Computed properties of BaRu3Ni2 (P6/mmm)

BaRu3Ni2 was modelled from BaRh3Ni2 (P6/mmm) by replacing Rh by Ru.

How was it computed?
We optimised the atoms and lattice with plane-wave PBEsol in our DFT code, keeping the symmetry. For comparison we relaxed it with the hybrid HSE06 (our DFT code) and the machine-learned potential PET-OMat-S.

Computing times, on virtual CPUs of a shared AMD EPYC server
Method | k-points | One run
PBEsol (our DFT code) | 9×9×10 | 38 s on 1 CPU
r2SCAN (our DFT code) | 9×9×10 | 30 s on 1 CPU
HSE06 (our DFT code) | 7×7×8 | 97 s on 6 CPUs
RPA@r2SCAN (VASP) | n/a | not given
PET-OMat-S | n/a | under 1 s on 1 CPU
One run is the wall time to compute the 6-atom cell from scratch, at fixed geometry with those k-points, plus any analysis of its bands, orbitals and charges, which differs between methods. The RPA's time for a cell covers about twenty starts of its program, on the primitive cell and several k-meshes, which count as one run.

A machine-learned potential finds that this structure, once disturbed, distorts and gains at least 9 meV per atom. The properties listed below are for a state with no moment on Ni. HSE06 tends to make a metal's bands too wide and its moments too large, so a GGA is often nearer to measurement. The density of states is a broadened average over interpolated bands, and can be 20% or more from the value at the Fermi level itself.

Where are the atoms?
The crystal is hexagonal (P6/mmm). Its primitive cell in JSON:
{"lattice_angstrom": [[5.1991, 0.0, 0.0], [-2.5996, 4.5026, 0.0], [0.0, 0.0, 4.1588]], "species": ["Ni", "Ni", "Ru", "Ru", "Ru", "Ba"], "fractional": [[0.3333, 0.6667, 0.0], [0.6667, 0.3333, 0.0], [0.5, 0.0, 0.5], [0.5, 0.5, 0.5], [0.0, 0.5, 0.5], [0.0, 0.0, 0.0]]}

What does the calculation predict?
Property | Method and value
Formation energy (eV/atom) | PBEsol gives 0.404, HSE06 gives 0.484, PET-OMat-S gives 0.403
Volume per atom (Å³) | PBEsol gives 16.23, HSE06 gives 16.38, PET-OMat-S gives 17.07
Bulk modulus (GPa) | PBEsol gives 164, PET-OMat-S gives 134
Density of states at E_F (states/eV per atom) | PBEsol gives 1.53, HSE06 gives 0.74

It has no band gap in PBEsol, and the states at the Fermi level are mainly Ru d and Ni d. It has none in HSE06 either.

What is known of its stability?
At 0 K, PBEsol finds it unstable, with imaginary vibration at the zone centre (down to 143i cm⁻¹). In PBEsol it is unstable against its elements. The RPA's numerical error is about 5 meV per atom in a crystal with a clear gap and 15 in one without, or at times three times that, so it doesn't resolve smaller differences. Its formation energies count from magnetic elements whose own energies can be 0.1 to 0.2 eV per atom off. In RPA@r2SCAN (VASP), at the PBEsol geometry and so with some strain energy, this crystal's formation energy from the elements is 0.400 eV/atom.